Relaxed structures: Sn3GeO8

In Sn3GeO8 at 2.5 GPa, every Ge atom was replaced by Si or Hf. Each began in the structure of Sn3GeO8, and the atoms and the lattice relaxed at 2.5 GPa within its symmetry.

Sn3GeO8 (P-4m2), at 2.5 GPa, relaxed in HSE06:
{"group": "P-4m2", "cell": {"a": 3.906, "c": 9.893}, "sites": [["Ge", "1a", 0, 0, 0], ["O", "2e", 0, 0, 0.1861], ["O", "2f", 0.5, 0.5, 0.29], ["O", "2g", 0, 0.5, 0.0304], ["O", "2g", 0, 0.5, 0.4485], ["Sn", "1c", 0.5, 0.5, 0.5], ["Sn", "2g", 0, 0.5, 0.2375]]}

Sn3GeO8 (P-4m2), at 2.5 GPa, relaxed in r2SCAN+SOC:
{"group": "P-4m2", "cell": {"a": 3.916, "c": 9.886}, "sites": [["Ge", "1a", 0, 0, 0], ["O", "2e", 0, 0, 0.1867], ["O", "2f", 0.5, 0.5, 0.2893], ["O", "2g", 0, 0.5, 0.0295], ["O", "2g", 0, 0.5, 0.4491], ["Sn", "1c", 0.5, 0.5, 0.5], ["Sn", "2g", 0, 0.5, 0.2374]]}

Sn3GeO8 (P-4m2), at 2.5 GPa, relaxed in HSE12s:
{"group": "P-4m2", "cell": {"a": 3.88, "c": 9.844}, "sites": [["Ge", "1a", 0, 0, 0], ["O", "2e", 0, 0, 0.186], ["O", "2f", 0.5, 0.5, 0.2898], ["O", "2g", 0, 0.5, 0.0301], ["O", "2g", 0, 0.5, 0.4486], ["Sn", "1c", 0.5, 0.5, 0.5], ["Sn", "2g", 0, 0.5, 0.2373]]}

Sn3SiO8 (P-4m2), at 2.5 GPa, relaxed in HSE06:
{"group": "P-4m2", "cell": {"a": 3.853, "c": 9.831}, "sites": [["O", "2e", 0, 0, 0.1739], ["O", "2f", 0.5, 0.5, 0.2873], ["O", "2g", 0, 0.5, 0.0231], ["O", "2g", 0, 0.5, 0.445], ["Si", "1a", 0, 0, 0], ["Sn", "1c", 0.5, 0.5, 0.5], ["Sn", "2g", 0, 0.5, 0.2307]]}

Sn3SiO8 (P-4m2), at 2.5 GPa, relaxed in PBEsol:
{"group": "P-4m2", "cell": {"a": 3.871, "c": 9.881}, "sites": [["O", "2e", 0, 0, 0.1739], ["O", "2f", 0.5, 0.5, 0.2876], ["O", "2g", 0, 0.5, 0.023], ["O", "2g", 0, 0.5, 0.4446], ["Si", "1a", 0, 0, 0], ["Sn", "1c", 0.5, 0.5, 0.5], ["Sn", "2g", 0, 0.5, 0.2308]]}

Sn3SiO8 (P-4m2), at 2.5 GPa, relaxed in r2SCAN:
{"group": "P-4m2", "cell": {"a": 3.864, "c": 9.83}, "sites": [["O", "2e", 0, 0, 0.1742], ["O", "2f", 0.5, 0.5, 0.2867], ["O", "2g", 0, 0.5, 0.0224], ["O", "2g", 0, 0.5, 0.4455], ["Si", "1a", 0, 0, 0], ["Sn", "1c", 0.5, 0.5, 0.5], ["Sn", "2g", 0, 0.5, 0.2307]]}

Sn3SiO8 (P-4m2), at 2.5 GPa, relaxed in r2SCAN+SOC:
{"group": "P-4m2", "cell": {"a": 3.863, "c": 9.83}, "sites": [["O", "2e", 0, 0, 0.1742], ["O", "2f", 0.5, 0.5, 0.2867], ["O", "2g", 0, 0.5, 0.0225], ["O", "2g", 0, 0.5, 0.4455], ["Si", "1a", 0, 0, 0], ["Sn", "1c", 0.5, 0.5, 0.5], ["Sn", "2g", 0, 0.5, 0.2307]]}

Sn3SiO8 (P-4m2), at 2.5 GPa, relaxed in HSE12s:
{"group": "P-4m2", "cell": {"a": 3.83, "c": 9.779}, "sites": [["O", "2e", 0, 0, 0.174], ["O", "2f", 0.5, 0.5, 0.2871], ["O", "2g", 0, 0.5, 0.0229], ["O", "2g", 0, 0.5, 0.4452], ["Si", "1a", 0, 0, 0], ["Sn", "1c", 0.5, 0.5, 0.5], ["Sn", "2g", 0, 0.5, 0.2306]]}

Sn3HfO8 (P-4m2), at 2.5 GPa, relaxed in HSE06:
{"group": "P-4m2", "cell": {"a": 3.957, "c": 10.352}, "sites": [["Hf", "1a", 0, 0, 0], ["O", "2e", 0, 0, 0.2059], ["O", "2f", 0.5, 0.5, 0.2997], ["O", "2g", 0, 0.5, 0.0529], ["O", "2g", 0, 0.5, 0.4542], ["Sn", "1c", 0.5, 0.5, 0.5], ["Sn", "2g", 0, 0.5, 0.2542]]}

Sn3HfO8 (P-4m2), at 2.5 GPa, relaxed in PBEsol:
{"group": "P-4m2", "cell": {"a": 3.965, "c": 10.401}, "sites": [["Hf", "1a", 0, 0, 0], ["O", "2e", 0, 0, 0.2041], ["O", "2f", 0.5, 0.5, 0.2995], ["O", "2g", 0, 0.5, 0.0519], ["O", "2g", 0, 0.5, 0.4536], ["Sn", "1c", 0.5, 0.5, 0.5], ["Sn", "2g", 0, 0.5, 0.2535]]}

Sn3HfO8 (P-4m2), at 2.5 GPa, relaxed in r2SCAN:
{"group": "P-4m2", "cell": {"a": 3.965, "c": 10.346}, "sites": [["Hf", "1a", 0, 0, 0], ["O", "2e", 0, 0, 0.206], ["O", "2f", 0.5, 0.5, 0.2989], ["O", "2g", 0, 0.5, 0.052], ["O", "2g", 0, 0.5, 0.4547], ["Sn", "1c", 0.5, 0.5, 0.5], ["Sn", "2g", 0, 0.5, 0.254]]}

Sn3HfO8 (P-4m2), at 2.5 GPa, relaxed in r2SCAN+SOC:
{"group": "P-4m2", "cell": {"a": 3.964, "c": 10.344}, "sites": [["Hf", "1a", 0, 0, 0], ["O", "2e", 0, 0, 0.2059], ["O", "2f", 0.5, 0.5, 0.2989], ["O", "2g", 0, 0.5, 0.0519], ["O", "2g", 0, 0.5, 0.4547], ["Sn", "1c", 0.5, 0.5, 0.5], ["Sn", "2g", 0, 0.5, 0.2539]]}

Sn3HfO8 (P-4m2), at 2.5 GPa, relaxed in HSE12s:
{"group": "P-4m2", "cell": {"a": 3.937, "c": 10.296}, "sites": [["Hf", "1a", 0, 0, 0], ["O", "2e", 0, 0, 0.2067], ["O", "2f", 0.5, 0.5, 0.2996], ["O", "2g", 0, 0.5, 0.0533], ["O", "2g", 0, 0.5, 0.4545], ["Sn", "1c", 0.5, 0.5, 0.5], ["Sn", "2g", 0, 0.5, 0.2545]]}
